Relaxed structures from a DFT study of B on In's site in InP (F-43m); neutral

They can include metastable forms, forms that only their symmetry keeps from distorting, and reference structures, such as a clean host or a free molecule. Many lattices were held, and may come from another functional.

A supercell with the defect (1 B, 31 In and 32 P atoms), relaxed in r2SCAN:
64
Lattice="0 11.8937 0 -11.8937 0 0 0 0 11.8937" pbc="T T T"
In -5.947 -0.001 0
B 0 0 0
In -2.875 2.874 0.011
In -5.947 5.946 0
In 0 5.946 0
In -9.019 9.018 0.011
P -10.68 1.214 1.214
P -1.214 10.679 1.214
P -4.459 1.484 1.485
P -7.482 4.411 1.46
P -1.484 4.458 1.485
P -10.409 7.434 1.484
P -4.412 7.481 1.459
P -7.435 10.409 1.485
In -2.875 0.01 2.875
In -0.01 2.874 2.875
In -11.883 9.018 2.875
In -9.019 11.883 2.875
In -5.961 2.969 2.97
In -8.924 5.932 2.97
In -2.97 5.961 2.97
In -5.933 8.923 2.97
P -7.482 1.458 4.412
P -10.434 4.411 4.412
P -1.459 7.481 4.412
P -4.412 10.434 4.412
P -1.484 1.484 4.459
P -4.458 4.458 4.458
P -7.436 7.435 4.458
P -10.409 10.409 4.459
In -5.947 -0.001 5.947
In 0 -0.001 5.947
In -8.924 2.969 5.933
In -5.947 5.946 5.947
In 0 5.946 5.947
In -2.97 8.923 5.933
In -2.97 2.969 5.961
In -8.924 8.924 5.961
P -10.409 1.484 7.435
P -7.436 4.458 7.436
P -4.458 7.435 7.436
P -1.484 10.409 7.435
P -4.412 1.459 7.482
P -1.459 4.411 7.482
P -10.435 7.481 7.482
P -7.482 10.434 7.482
In -5.932 2.969 8.924
In -2.97 5.932 8.924
In -8.924 5.961 8.924
In -5.961 8.923 8.924
In -9.019 0.01 9.019
In -11.883 2.874 9.019
In -0.01 9.018 9.019
In -2.875 11.883 9.019
P -7.435 1.484 10.409
P -4.412 4.411 10.435
P -10.409 4.458 10.409
P -1.484 7.434 10.41
P -7.482 7.481 10.435
P -4.459 10.409 10.409
P -1.214 1.214 10.68
P -10.68 10.679 10.68
In -9.018 2.874 11.884
In -2.875 9.018 11.884

A supercell with the defect (1 B, 107 In and 108 P atoms), relaxed in r2SCAN:
216
Lattice="0 17.8406 0 -17.8406 0 0 0 0 17.8406" pbc="T T T"
In -11.895 0.002 0
In -5.948 0 0.001
In -2.863 2.863 0.012
In -8.921 2.97 0.001
In -11.936 5.906 0.004
In 0 5.948 0
In -14.872 8.921 0.001
In -8.921 8.921 0.001
In -2.97 8.921 0.001
In -5.906 11.936 0.004
In -0.001 11.894 0.001
In -8.921 14.872 0.001
In -14.978 14.978 0.012
P -16.634 1.208 1.208
P -1.205 16.636 1.205
P -10.41 1.488 1.487
P -4.454 1.481 1.482
P -13.455 4.387 1.462
P -7.429 4.455 1.484
P -1.481 4.455 1.481
P -16.355 7.432 1.487
P -10.427 7.415 1.475
P -4.455 7.429 1.484
P -13.387 10.413 1.484
P -7.415 10.427 1.474
P -1.488 10.41 1.488
P -16.361 13.387 1.482
P -10.413 13.386 1.484
P -4.386 13.456 1.461
P -13.387 16.36 1.481
P -7.432 16.354 1.488
In -2.862 0.011 2.862
In -0.012 2.863 2.863
In -17.83 14.979 2.862
In -14.978 17.829 2.863
In -8.921 0.001 2.97
In -11.921 2.963 2.963
In -5.94 2.97 2.971
In -14.879 5.921 2.963
In -8.926 5.943 2.967
In -2.971 5.94 2.971
In -11.899 8.917 2.967
In -5.943 8.926 2.967
In -0.001 8.921 2.97
In -14.871 11.902 2.971
In -8.916 11.899 2.967
In -2.963 11.922 2.963
In -11.902 14.871 2.971
In -5.92 14.879 2.963
P -13.456 1.461 4.386
P -16.38 4.386 4.386
P -10.42 4.449 4.449
P -13.393 7.422 4.449
P -4.448 10.42 4.449
P -7.422 13.393 4.449
P -1.46 13.456 4.386
P -4.386 16.381 4.386
P -7.429 1.484 4.455
P -1.482 1.481 4.454
P -4.46 4.46 4.46
P -7.434 7.434 4.454
P -1.484 7.429 4.455
P -16.358 10.413 4.455
P -10.408 10.408 4.454
P -13.383 13.382 4.46
P -16.361 16.36 4.455
P -10.413 16.357 4.455
In -11.936 0.004 5.906
In -0.001 0.001 5.948
In -14.879 2.962 5.92
In -8.925 2.967 5.943
In -2.971 2.971 5.94
In -17.837 5.905 5.906
In -11.9 5.942 5.942
In -5.948 5.947 5.947
In -14.875 8.917 5.943
In -8.921 8.921 5.945
In -2.967 8.925 5.943
In -11.895 11.895 5.947
In -5.942 11.899 5.942
In -0.003 11.936 5.906
In -14.871 14.871 5.94
In -8.916 14.875 5.943
In -2.963 14.879 5.92
In -5.905 17.838 5.905
P -16.355 1.488 7.432
P -10.427 1.475 7.415
P -4.455 1.484 7.429
P -13.393 4.449 7.422
P -7.434 4.454 7.434
P -1.484 4.455 7.429
P -16.368 7.415 7.415
P -10.411 7.431 7.432
P -4.454 7.434 7.434
P -13.388 10.408 7.434
P -7.432 10.41 7.431
P -1.474 10.427 7.415
P -16.358 13.387 7.429
P -10.408 13.388 7.434
P -4.449 13.393 7.422
P -13.387 16.358 7.429
P -7.415 16.368 7.415
P -1.488 16.354 7.432
In -14.872 0.001 8.921
In -8.921 0.001 8.921
In -2.97 0.001 8.921
In -11.899 2.967 8.917
In -5.943 2.967 8.925
In -0.001 2.97 8.921
In -14.875 5.943 8.917
In -8.921 5.944 8.921
In -2.967 5.943 8.925
In -11.898 8.921 8.921
In -5.945 8.921 8.921
In -0.001 8.921 8.921
In -14.875 11.899 8.925
In -8.921 11.898 8.921
In -2.967 11.899 8.916
In -11.899 14.875 8.925
In -5.943 14.875 8.916
In -0.001 14.873 8.921
P -13.387 1.484 10.413
P -7.415 1.475 10.427
P -1.487 1.487 10.41
P -4.449 4.449 10.42
P -16.358 4.455 10.413
P -10.408 4.454 10.408
P -13.388 7.434 10.408
P -7.431 7.431 10.411
P -1.475 7.415 10.426
P -16.367 10.427 10.427
P -10.41 10.41 10.411
P -4.454 10.408 10.408
P -13.393 13.393 10.42
P -7.434 13.388 10.408
P -1.484 13.386 10.413
P -16.354 16.355 10.41
P -10.427 16.367 10.427
P -4.455 16.358 10.413
In -5.906 0.004 11.937
In 0 0.001 11.894
In -14.871 2.971 11.902
In -8.917 2.967 11.899
In -2.963 2.962 11.921
In -11.895 5.947 11.895
In -5.942 5.942 11.9
In -0.004 5.906 11.936
In -14.875 8.925 11.899
In -8.921 8.921 11.898
In -2.967 8.916 11.899
In -17.837 11.936 11.937
In -11.9 11.899 11.9
In -5.948 11.895 11.895
In -14.879 14.879 11.921
In -8.925 14.875 11.899
In -2.971 14.871 11.902
In -11.936 17.838 11.936
P -16.36 1.482 13.388
P -10.413 1.484 13.387
P -7.422 4.449 13.393
P -13.382 4.46 13.382
P -16.358 7.429 13.387
P -10.408 7.434 13.388
P -4.449 7.422 13.393
P -13.393 10.42 13.393
P -7.434 10.408 13.388
P -1.484 10.413 13.386
P -10.42 13.393 13.393
P -4.46 13.382 13.382
P -7.429 16.357 13.387
P -1.481 16.36 13.387
P -4.386 1.461 13.456
P -1.462 4.387 13.455
P -16.38 13.456 13.456
P -13.455 16.38 13.456
In -8.921 0.001 14.872
In -11.902 2.971 14.871
In -5.92 2.963 14.879
In -14.871 5.94 14.871
In -8.916 5.943 14.875
In -2.963 5.921 14.879
In -11.899 8.925 14.875
In -5.943 8.916 14.875
In -0.001 8.921 14.872
In -14.879 11.922 14.879
In -8.925 11.899 14.875
In -2.971 11.902 14.871
In -11.921 14.879 14.879
In -5.94 14.871 14.871
In -14.978 0.011 14.978
In -17.831 2.864 14.978
In -0.012 14.978 14.978
In -2.863 17.829 14.978
P -13.388 1.482 16.36
P -7.432 1.487 16.355
P -4.386 4.386 16.381
P -16.36 4.454 16.36
P -10.413 4.455 16.358
P -13.387 7.429 16.358
P -7.415 7.415 16.368
P -1.487 7.432 16.355
P -16.355 10.41 16.355
P -10.427 10.427 16.367
P -4.455 10.413 16.358
P -7.429 13.387 16.358
P -1.482 13.387 16.36
P -13.456 13.456 16.38
P -10.41 16.355 16.355
P -4.455 16.36 16.361
P -1.208 1.208 16.634
P -16.634 16.633 16.634
B -17.838 0.004 17.838
In -14.978 2.864 17.831
In -5.906 5.905 17.838
In -11.937 11.936 17.837
In -2.862 14.979 17.83

A supercell with the defect (1 B, 31 In and 32 P atoms), relaxed in HSE06 with r2SCAN's correction to the forces for the k-mesh:
64
Lattice="0 11.8446 0 -11.8446 0 0 0 0 11.8446" pbc="T T T"
In -5.925 0.002 0.003
B -0.004 0.001 0.004
In -2.868 2.866 0.015
In -5.925 5.923 0.002
In -0.004 5.924 0.003
In -8.984 8.982 0.014
P -10.634 1.216 1.213
P -1.214 10.634 1.214
P -4.442 1.481 1.48
P -7.452 4.397 1.454
P -1.48 4.443 1.48
P -10.368 7.408 1.479
P -4.396 7.453 1.455
P -7.406 10.37 1.479
In -2.867 0.012 2.867
In -0.015 2.866 2.868
In -11.836 8.981 2.868
In -8.984 11.835 2.867
In -5.939 2.959 2.96
In -8.889 5.911 2.959
In -2.961 5.937 2.961
In -5.912 8.889 2.959
P -7.451 1.456 4.396
P -1.48 1.481 4.442
P -10.391 4.397 4.395
P -4.441 4.443 4.441
P -7.407 7.409 4.44
P -1.455 7.452 4.396
P -10.369 10.37 4.441
P -4.395 10.393 4.395
In -5.925 0 5.925
In -0.003 0.001 5.926
In -8.889 2.958 5.911
In -2.96 2.959 5.939
In -5.925 5.924 5.925
In -0.002 5.923 5.925
In -8.891 8.889 5.938
In -2.96 8.888 5.912
P -10.368 1.482 7.405
P -7.406 4.443 7.406
P -4.441 7.409 7.406
P -1.479 10.37 7.406
P -4.395 1.456 7.451
P -1.454 4.397 7.451
P -10.392 7.454 7.451
P -7.452 10.394 7.452
In -5.911 2.959 8.889
In -8.89 5.938 8.89
In -2.96 5.91 8.889
In -5.939 8.889 8.89
In -8.983 0.013 8.983
In -11.836 2.866 8.984
In -0.014 8.982 8.984
In -2.867 11.835 8.984
P -7.406 1.482 10.368
P -10.368 4.444 10.368
P -4.395 4.397 10.391
P -1.479 7.408 10.368
P -7.452 7.454 10.392
P -4.442 10.37 10.368
P -1.214 1.216 10.634
P -10.634 10.636 10.634
In -8.984 2.866 11.836
In -2.868 8.981 11.836

A supercell with the defect (1 B, 31 In and 32 P atoms), relaxed in PBEsol with r2SCAN's correction to the forces for the k-mesh:
64
Lattice="0 11.8636 0 -11.8636 0 0 0 0 11.8636" pbc="T T T"
In -5.935 0.002 0.002
B -0.001 0.004 0.001
In -2.867 2.864 0.014
In -5.934 5.932 0.002
In -0.003 5.933 0.003
In -9.003 9.002 0.014
P -10.662 1.207 1.206
P -1.203 10.665 1.203
P -4.45 1.484 1.483
P -7.465 4.402 1.455
P -1.482 4.451 1.482
P -10.384 7.419 1.483
P -4.399 7.467 1.453
P -7.416 10.387 1.482
In -2.866 0.01 2.866
In -0.013 2.864 2.867
In -11.857 9.002 2.867
In -9.004 11.856 2.867
In -5.951 2.964 2.967
In -8.903 5.918 2.966
In -2.966 5.947 2.966
In -5.919 8.901 2.965
P -7.466 1.455 4.4
P -1.483 1.484 4.45
P -10.41 4.401 4.399
P -4.448 4.45 4.448
P -7.419 7.421 4.448
P -1.453 7.467 4.399
P -10.385 10.387 4.449
P -4.399 10.413 4.399
In -5.934 0 5.934
In -0.003 0.002 5.935
In -8.903 2.964 5.92
In -5.935 5.934 5.935
In -0.001 5.932 5.933
In -8.905 8.902 5.95
In -2.965 8.901 5.919
In -2.967 2.964 5.95
P -10.384 1.485 7.418
P -7.419 4.451 7.418
P -4.448 7.421 7.419
P -1.483 10.387 7.417
P -4.4 1.456 7.466
P -1.455 4.402 7.465
P -10.413 7.469 7.466
P -7.466 10.413 7.466
In -5.92 2.964 8.903
In -8.904 5.949 8.904
In -2.966 5.918 8.903
In -5.951 8.902 8.905
In -9.002 0.009 9.002
In -11.859 2.866 9.003
In -0.014 9.002 9.003
In -2.867 11.856 9.004
P -7.418 1.485 10.384
P -4.399 4.401 10.411
P -10.384 4.451 10.384
P -1.483 7.419 10.384
P -7.467 7.468 10.413
P -4.45 10.386 10.384
P -1.206 1.207 10.662
P -10.662 10.663 10.662
In -9.003 2.866 11.859
In -2.867 9.002 11.857
